EuRhIn (Pnma)

The starting structure is Materials Project mp-1101788.

VASP relaxed the atoms and the lattice in PBE+U, with PBE PAW potentials (Rh_pv, In_d, Eu), a 520 eV cutoff, Gaussian smearing of 0.1 eV, U = 6 eV on Eu f and 4×6×3 k-points along the computed cell's own vectors. The spins are collinear and spin–orbit coupling is left out, so no moment has an orbital part. An atom's moment is the part within a sphere round it, so the atoms' moments needn't add up to the cell's. In a test, a search of spin orders like the one below ended with antiparallel spins for three in four known antiferromagnets, and with parallel ones for seven in eight ferromagnets.

Computing times, on virtual CPUs of a shared server
Method | k-points | Work | Runs | Total CPU time
PBE+U (VASP) | 4×6×3 | 1 cell of 12 atoms, relaxed | 9 | 54 h
A total includes any relaxation, mostly from another method's geometry, and further runs for band edges, spin states, other properties or references, whose cells and meshes can differ.

The PBE+U formation energy is against the pure elements, each relaxed by the same method, and has no fitted corrections. In a test on known compounds, such values lay typically 0.05 eV per atom from measured enthalpies, and over 0.18 in one case of ten. It doesn't show whether the crystal is stable against other compounds.

The crystal is orthorhombic (Pnma). Its 12-atom cell in extended XYZ format, in Å:
12
Lattice="7.5863 0 0.0026 0 4.384 0 -0.0029 0 8.5503" pbc="T T T"
Rh 2.122 3.288 3.199
Rh 5.916 3.288 1.079
Rh 5.461 1.096 5.354
Rh 1.667 1.096 7.474
In 1.111 3.288 0.558
In 4.903 3.288 3.72
In 6.472 1.096 7.995
In 2.68 1.096 4.833
Eu 0.197 3.288 5.786
Eu 3.989 3.288 7.041
Eu 7.387 1.096 2.767
Eu 3.594 1.096 1.512

Spin moments in μB, in the same order of atoms:
PBE+U: −0.09 −0.09 −0.09 −0.09 0.00 0.00 0.00 0.00 6.73 6.73 6.73 6.73

Net spin moment of the 12-atom cell: PBE+U gives 28.27 μB
Formation energy: PBE+U gives −0.503 eV/atom
Volume: PBE+U gives 23.70 Å³ per atom

In PBE+U the state given has parallel spins, and no gap or one of under 0.1 eV. Its spins started with sizes of 7 μB on Eu. The crystal was first relaxed from a start with parallel spins, and two other patterns of signs were then tried at that geometry. The first state is the one given. The nearest other had antiparallel spins that cancel, and lay within 1 meV per atom of Eu of it, above or below. So small a difference leaves the true order open. The relaxation kept the symmetry of the atoms and their starting spins. Any distortions of under 0.02 Å were then averaged out. The crystal started in the space group P21/m and ended in Pnma.

The measured lattice constant b is 4.3415 Å (Pöttgen et al., 1999), while PBE+U gives 4.384 Å. The measured lattice constant a is 7.444 Å (Pöttgen et al., 1999), while PBE+U gives 7.586 Å. The measured lattice constant c is 8.455 Å (Pöttgen et al., 1999), while PBE+U gives 8.550 Å. The measured saturation moment per atom is 2.233 μB at 4 K (Pöttgen et al., 1999; it includes the orbital moment), while PBE+U gives 2.36 μB.